Relaxed structures: TaTi2Si3

One point defect at a time was put into TaTi2Si3: Si vacancy (next to 4 Si, 4 Ta and 4 Ti); Ta vacancy. The perfect cell has 36 atoms. Its lattice was held, and the atoms relaxed.

A neutral Si vacancy (next to 4 Si, 4 Ta and 4 Ti) in TaTi2Si3 (P2/m), 36-atom cell, relaxed in r2SCAN:
35
Lattice="0 -7.5277 0 1.6247 0 8.3669 -8.5485 3.7638 -0.1955" pbc="T T T"
Ti -2.704 -3.943 0.124
Ti -8.378 -3.709 0.061
Ti -5.596 -3.588 0.087
Ti -5.596 -0.176 0.087
Ti -8.378 -0.055 0.061
Ti -2.704 0.179 0.124
Si -1.227 -1.882 1.14
Si -3.787 -1.882 1.246
Si -4.297 1.882 1.212
Si -6.929 1.882 1.321
Si -1.134 -5.646 1.587
Ta -4.868 -3.63 2.808
Ta -7.694 -3.491 2.787
Ta -7.694 -0.273 2.787
Ta -4.868 -0.134 2.808
Ta -1.999 -3.535 2.924
Ta -1.999 -0.229 2.924
Si -3.371 -5.646 3.936
Si -6.275 1.882 3.858
Si -0.785 -5.646 4.155
Si -0.26 -1.882 4.223
Si -5.983 -1.882 4.391
Si -3.261 -1.882 4.461
Ti -4.342 -3.892 5.634
Ti -4.342 0.128 5.634
Ti -7.152 0.152 5.586
Ti -7.152 3.612 5.586
Ti -1.494 -3.825 5.743
Ti -1.494 0.061 5.743
Si -5.63 -1.882 6.891
Si -2.7 -1.882 7.002
Si -0.099 -1.882 7.045
Si -2.862 -5.646 7.099
Si 0.325 -5.646 7.088
Si -5.48 1.882 7.162

A neutral Si vacancy (next to 4 Si, 4 Ta and 4 Ti) in TaTi2Si3 (P2/m), 36-atom cell, relaxed in PBEsol:
35
Lattice="0 -7.5132 0 1.6013 0 8.3052 -8.4841 3.7566 -0.1826" pbc="T T T"
Ti -2.666 -3.914 0.13
Ti -8.329 -3.656 0.057
Ti -5.556 -3.616 0.077
Ti -8.329 -0.1 0.057
Ti -5.556 -0.14 0.077
Ti -2.666 0.157 0.13
Si -3.765 -1.878 1.232
Si -1.128 -1.878 1.213
Si -4.211 1.878 1.234
Si -6.867 1.878 1.302
Si -1.122 -5.635 1.596
Ta -4.847 -3.618 2.789
Ta -7.652 -3.508 2.759
Ta -7.652 -0.249 2.759
Ta -4.847 -0.138 2.789
Ta -2.007 -3.561 2.92
Ta -2.007 -0.195 2.92
Si -6.172 1.878 3.881
Si -3.322 -5.635 3.953
Si -0.254 -1.878 4.178
Si -0.65 -5.635 4.269
Si -6.01 -1.878 4.344
Si -3.274 -1.878 4.421
Ti -7.123 0.151 5.549
Ti -7.123 3.605 5.549
Ti -4.334 -3.893 5.588
Ti -4.334 0.136 5.588
Ti -1.495 -3.738 5.695
Ti -1.495 -0.019 5.695
Si -5.59 -1.878 6.833
Si 0.165 -5.635 6.903
Si -2.803 -5.635 7.017
Si -2.733 -1.878 6.967
Si -0.035 -1.878 7.069
Si -5.518 1.878 7.084

A neutral Ta vacancy in TaTi2Si3 (P2/m), 36-atom cell, relaxed in r2SCAN:
{"group": "C2/m", "cell": {"a": 17.102, "b": 7.528, "c": 8.523, "beta": 102.3}, "sites": [["Si", "4f", 0.25, 0.25, 0.5], ["Si", "8j", 0.0817, 0.2545, 0.1663], ["Si", "8j", 0.0832, 0.252, 0.5003], ["Si", "8j", 0.0845, 0.2483, 0.8286], ["Si", "8j", 0.2467, 0.2514, 0.1801], ["Ta", "2a", 0, 0, 0], ["Ta", "4i", 0.1639, 0.5, 0.0095], ["Ta", "4i", 0.1682, 0, 0.0044], ["Ti", "4i", 0.0008, 0, 0.3324], ["Ti", "4i", 0.0014, 0.5, 0.3285], ["Ti", "4i", 0.1656, 0.5, 0.6729], ["Ti", "4i", 0.1663, 0, 0.6688], ["Ti", "4i", 0.1663, 0.5, 0.3389], ["Ti", "4i", 0.1668, 0, 0.3376]]}

A neutral Ta vacancy in TaTi2Si3 (P2/m), 36-atom cell, relaxed in PBEsol:
{"group": "C2/m", "cell": {"a": 16.972, "b": 7.513, "c": 8.458, "beta": 102.15}, "sites": [["Si", "4f", 0.25, 0.25, 0.5], ["Si", "8j", 0.0803, 0.2566, 0.1671], ["Si", "8j", 0.0835, 0.2524, 0.4998], ["Si", "8j", 0.084, 0.2485, 0.8285], ["Si", "8j", 0.2477, 0.2518, 0.1786], ["Ta", "2a", 0, 0, 0], ["Ta", "4i", 0.1633, 0.5, 0.0094], ["Ta", "4i", 0.1679, 0, 0.0043], ["Ti", "4i", 0.0009, 0, 0.333], ["Ti", "4i", 0.0014, 0.5, 0.3281], ["Ti", "4i", 0.1655, 0.5, 0.673], ["Ti", "4i", 0.1662, 0, 0.6681], ["Ti", "4i", 0.1665, 0, 0.3367], ["Ti", "4i", 0.1667, 0.5, 0.3399]]}
